Relaxed structures: Ti6Ge2Pt

In Ti6Ge2Pt, a fraction x of the Ge atoms was replaced by Sn. Every composition used one cell of 9 atoms with 2 of these sites, and the atoms and the lattice relaxed.

Ti6Ge2Pt (P-62m), relaxed in HISS (our DFT code):
{"group": "P-62m", "cell": {"a": 7.206, "c": 3.216}, "sites": [["Ge", "2c", "1/3", "2/3", 0], ["Pt", "1b", 0, 0, 0.5], ["Ti", "3f", 0, 0.7327, 0], ["Ti", "3g", 0, 0.4046, 0.5]]}

Ti6SnGePt (P-6), relaxed in PBEsol (Quantum ESPRESSO):
{"group": "P-6", "cell": {"a": 7.33, "c": 3.26}, "sites": [["Ge", "1c", "1/3", "2/3", 0], ["Pt", "1b", 0, 0, 0.5], ["Sn", "1e", "2/3", "1/3", 0], ["Ti", "3j", 0.0091, 0.7403, 0], ["Ti", "3k", 0.0236, 0.4132, 0.5]]}

Ti6SnGePt (P-6), relaxed in HSE06 (our DFT code):
{"group": "P-6", "cell": {"a": 7.367, "c": 3.273}, "sites": [["Ge", "1c", "1/3", "2/3", 0], ["Pt", "1b", 0, 0, 0.5], ["Sn", "1e", "2/3", "1/3", 0], ["Ti", "3j", 0.0093, 0.7423, 0], ["Ti", "3k", 0.0243, 0.4142, 0.5]]}

Ti6SnGePt (P-6), relaxed in HISS (our DFT code):
{"group": "P-6", "cell": {"a": 7.346, "c": 3.256}, "sites": [["Ge", "1c", "1/3", "2/3", 0], ["Pt", "1b", 0, 0, 0.5], ["Sn", "1e", "2/3", "1/3", 0], ["Ti", "3j", 0.0092, 0.7422, 0], ["Ti", "3k", 0.0243, 0.4143, 0.5]]}

Ti6Sn2Pt (P-62m), relaxed in PBEsol (Quantum ESPRESSO):
{"group": "P-62m", "cell": {"a": 7.498, "c": 3.266}, "sites": [["Pt", "1b", 0, 0, 0.5], ["Sn", "2c", "1/3", "2/3", 0], ["Ti", "3f", 0, 0.7411, 0], ["Ti", "3g", 0, 0.39, 0.5]]}

Ti6Sn2Pt (P-62m), relaxed in HSE06 (our DFT code):
{"group": "P-62m", "cell": {"a": 7.539, "c": 3.271}, "sites": [["Pt", "1b", 0, 0, 0.5], ["Sn", "2c", "1/3", "2/3", 0], ["Ti", "3f", 0, 0.7421, 0], ["Ti", "3g", 0, 0.3922, 0.5]]}

Ti6Sn2Pt (P-62m), relaxed in HISS (our DFT code):
{"group": "P-62m", "cell": {"a": 7.524, "c": 3.248}, "sites": [["Pt", "1b", 0, 0, 0.5], ["Sn", "2c", "1/3", "2/3", 0], ["Ti", "3f", 0, 0.7415, 0], ["Ti", "3g", 0, 0.3925, 0.5]]}
